Ba4Cd3Cr2As6 (Cmcm)

The starting structure is that of Li2Ba4Cd3As6 (Cmcm), with Li replaced by Cr.

VASP relaxed the atoms and the lattice in PBE, with PBE PAW potentials (Cr_pv, As, Cd, Ba_sv_GW), a 520 eV cutoff, Gaussian smearing of 0.1 eV and 6×6×2 k-points along the computed cell's own vectors. The spins are collinear and spin–orbit coupling is left out, so no moment has an orbital part. An atom's moment is the part within a sphere round it, so the atoms' moments needn't add up to the cell's. In a test, such moments on V to Ni lay typically 0.2 to 0.4 μB from measured ordered moments. In a test, a search of spin orders like the one below ended with antiparallel spins for three in four known antiferromagnets, and with parallel ones for seven in eight ferromagnets.

Computing times, on virtual CPUs of a shared server
Method | k-points | Work | Runs | Total CPU time
PBE (VASP) | 6×6×2 | 1 cell of 30 atoms, relaxed | 6 | 40 h
A total includes any relaxation, mostly from another method's geometry, and further runs for band edges, spin states, other properties or references, whose cells and meshes can differ.

The PBE formation energy is against the pure elements, each relaxed by the same method, and has no fitted corrections. In a test on known compounds, such values lay typically 0.05 eV per atom from measured enthalpies, and over 0.18 in one case of ten. It doesn't show whether the crystal is stable against other compounds.

Property | Method and value
Net spin moment of the 30-atom cell | PBE gives 0.00 μB
Formation energy | PBE gives −0.587 eV/atom
Volume | PBE gives 27.70 Å³ per atom

In PBE the state given has antiparallel spins that cancel, and no gap or one of under 0.1 eV. Its spins started with sizes of 3 μB on Cr. The crystal was first relaxed from a start with parallel spins, and two other patterns of signs were then tried at that geometry. The lower lay 5 meV per atom of Cr below the first state, so it was relaxed in its turn and is the one given. The first had parallel spins, with a net moment of 18.83 μB for this cell. So small a difference leaves the true order open. The relaxation kept the symmetry of the atoms and their starting spins. Any distortions of under 0.02 Å were then averaged out.

The crystal is orthorhombic (Cmcm). Its 30-atom cell in POSCAR format:
Ba4Cd3Cr2As6
1.0
-4.6868 0 0
-2.3434 10.2517 0
0 0 -17.293
Cr As Cd Ba
4 12 6 8
Direct
0.8521 0.2957 0.25
0.1479 0.7043 0.75
0.5609 0.8783 0.25
0.4391 0.1217 0.75
0.7818 0.4364 0.1192
0.2182 0.5636 0.8808
0.7818 0.4364 0.3808
0.2182 0.5636 0.6192
0.5617 0.8767 0.0147
0.4383 0.1233 0.9853
0.5617 0.8767 0.4853
0.4383 0.1233 0.5147
0.4307 0.1387 0.25
0.5693 0.8613 0.75
0.1128 0.7744 0.25
0.8872 0.2256 0.75
0.3518 0.2964 0.1168
0.6482 0.7036 0.8832
0.3518 0.2964 0.3832
0.6482 0.7036 0.6168
0.7034 0.5932 0.25
0.2966 0.4068 0.75
0.9827 0.0347 0.1192
0.0173 0.9653 0.8808
0.9827 0.0347 0.3808
0.0173 0.9653 0.6192
0.8283 0.3434 0.5696
0.1717 0.6566 0.4304
0.8283 0.3434 0.9304
0.1717 0.6566 0.0696

Spin moments in μB, in the same order of atoms:
PBE: 3.83 −3.83 3.83 −3.83 −0.01 0.01 −0.01 0.01 0.00 0.00 0.00 0.00 −0.07 0.07 0.00 0.00 0.01 −0.01 0.01 −0.01 0.03 −0.03 0.03 −0.03 0.03 −0.03 0.00 0.00 0.00 0.00